Relaxed structures: Cd5Se3Te2

In Cd5Se3Te2, every Cd atom was replaced by Mg, Hg or Pb. Each began in the structure of Cd5Se3Te2, and the atoms and the lattice relaxed within its symmetry.

Cd5Se3Te2 (R3m), relaxed in mBEEF (VASP):
{"group": "R3m", "cell": {"a": 4.476, "c": 54.793}, "sites": [["Cd", "3a", 0, 0, 0.0017], ["Cd", "3a", 0, 0, 0.2], ["Cd", "3a", 0, 0, 0.3984], ["Cd", "3a", 0, 0, 0.5974], ["Cd", "3a", 0, 0, 0.8027], ["Se", "3a", 0, 0, 0.0502], ["Se", "3a", 0, 0, 0.2488], ["Se", "3a", 0, 0, 0.8515], ["Te", "3a", 0, 0, 0.4501], ["Te", "3a", 0, 0, 0.6491]]}

Cd5Se3Te2 (R3m), relaxed in r2SCAN+SOC (our DFT code):
{"group": "R3m", "cell": {"a": 4.457, "c": 54.593}, "sites": [["Cd", "3a", 0, 0, 0.0018], ["Cd", "3a", 0, 0, 0.1999], ["Cd", "3a", 0, 0, 0.3984], ["Cd", "3a", 0, 0, 0.5967], ["Cd", "3a", 0, 0, 0.8034], ["Se", "3a", 0, 0, 0.0503], ["Se", "3a", 0, 0, 0.2486], ["Se", "3a", 0, 0, 0.852], ["Te", "3a", 0, 0, 0.4503], ["Te", "3a", 0, 0, 0.6486]]}

Mg5Se3Te2 (R3m), relaxed in PBEsol (our DFT code):
{"group": "R3m", "cell": {"a": 4.334, "c": 53.25}, "sites": [["Mg", "3a", 0, 0, 0.0021], ["Mg", "3a", 0, 0, 0.2001], ["Mg", "3a", 0, 0, 0.398], ["Mg", "3a", 0, 0, 0.596], ["Mg", "3a", 0, 0, 0.8041], ["Se", "3a", 0, 0, 0.0504], ["Se", "3a", 0, 0, 0.2484], ["Se", "3a", 0, 0, 0.8524], ["Te", "3a", 0, 0, 0.4502], ["Te", "3a", 0, 0, 0.6482]]}

Mg5Se3Te2 (R3m), relaxed in HSE06 (our DFT code):
{"group": "R3m", "cell": {"a": 4.349, "c": 53.432}, "sites": [["Mg", "3a", 0, 0, 0.0021], ["Mg", "3a", 0, 0, 0.2001], ["Mg", "3a", 0, 0, 0.3981], ["Mg", "3a", 0, 0, 0.5961], ["Mg", "3a", 0, 0, 0.804], ["Se", "3a", 0, 0, 0.0503], ["Se", "3a", 0, 0, 0.2483], ["Se", "3a", 0, 0, 0.8523], ["Te", "3a", 0, 0, 0.4503], ["Te", "3a", 0, 0, 0.6484]]}

Hg5Se3Te2 (R3m), relaxed in mBEEF (VASP):
{"group": "R3m", "cell": {"a": 4.478, "c": 54.711}, "sites": [["Hg", "3a", 0, 0, 0.1976], ["Hg", "3a", 0, 0, 0.4021], ["Hg", "3a", 0, 0, 0.6008], ["Hg", "3a", 0, 0, 0.8001], ["Hg", "3a", 0, 0, 0.9989], ["Se", "3a", 0, 0, 0.1488], ["Se", "3a", 0, 0, 0.7512], ["Se", "3a", 0, 0, 0.9501], ["Te", "3a", 0, 0, 0.3508], ["Te", "3a", 0, 0, 0.5496]]}

Hg5Se3Te2 (R3m), relaxed in r2SCAN+SOC (our DFT code):
{"group": "R3m", "cell": {"a": 4.469, "c": 54.734}, "sites": [["Hg", "3a", 0, 0, 0.1968], ["Hg", "3a", 0, 0, 0.4029], ["Hg", "3a", 0, 0, 0.6014], ["Hg", "3a", 0, 0, 0.8002], ["Hg", "3a", 0, 0, 0.9983], ["Se", "3a", 0, 0, 0.1483], ["Se", "3a", 0, 0, 0.7513], ["Se", "3a", 0, 0, 0.9499], ["Te", "3a", 0, 0, 0.3512], ["Te", "3a", 0, 0, 0.5497]]}

Pb5Se3Te2 (R3m), unstable to distortion according to a learned potential, relaxed in r2SCAN (our DFT code):
{"group": "R3m", "cell": {"a": 4.279, "c": 77.68}, "sites": [["Pb", "3a", 0, 0, 0.196], ["Pb", "3a", 0, 0, 0.4007], ["Pb", "3a", 0, 0, 0.5995], ["Pb", "3a", 0, 0, 0.7982], ["Pb", "3a", 0, 0, 0.9973], ["Se", "3a", 0, 0, 0.15], ["Se", "3a", 0, 0, 0.7526], ["Se", "3a", 0, 0, 0.9513], ["Te", "3a", 0, 0, 0.3528], ["Te", "3a", 0, 0, 0.5515]]}

Pb5Se3Te2 (R3m), unstable to distortion according to a learned potential, relaxed in PBEsol (our DFT code):
{"group": "R3m", "cell": {"a": 4.283, "c": 73.91}, "sites": [["Pb", "3a", 0, 0, 0.0032], ["Pb", "3a", 0, 0, 0.2022], ["Pb", "3a", 0, 0, 0.4008], ["Pb", "3a", 0, 0, 0.5996], ["Pb", "3a", 0, 0, 0.8045], ["Se", "3a", 0, 0, 0.0483], ["Se", "3a", 0, 0, 0.2469], ["Se", "3a", 0, 0, 0.8496], ["Te", "3a", 0, 0, 0.4481], ["Te", "3a", 0, 0, 0.6468]]}

Pb5Se3Te2 (R3m), unstable to distortion according to a learned potential, relaxed in HSE06 (our DFT code):
{"group": "R3m", "cell": {"a": 4.301, "c": 77.703}, "sites": [["Pb", "3a", 0, 0, 0.1962], ["Pb", "3a", 0, 0, 0.4009], ["Pb", "3a", 0, 0, 0.5996], ["Pb", "3a", 0, 0, 0.7983], ["Pb", "3a", 0, 0, 0.9975], ["Se", "3a", 0, 0, 0.1499], ["Se", "3a", 0, 0, 0.7524], ["Se", "3a", 0, 0, 0.9511], ["Te", "3a", 0, 0, 0.3526], ["Te", "3a", 0, 0, 0.5514]]}
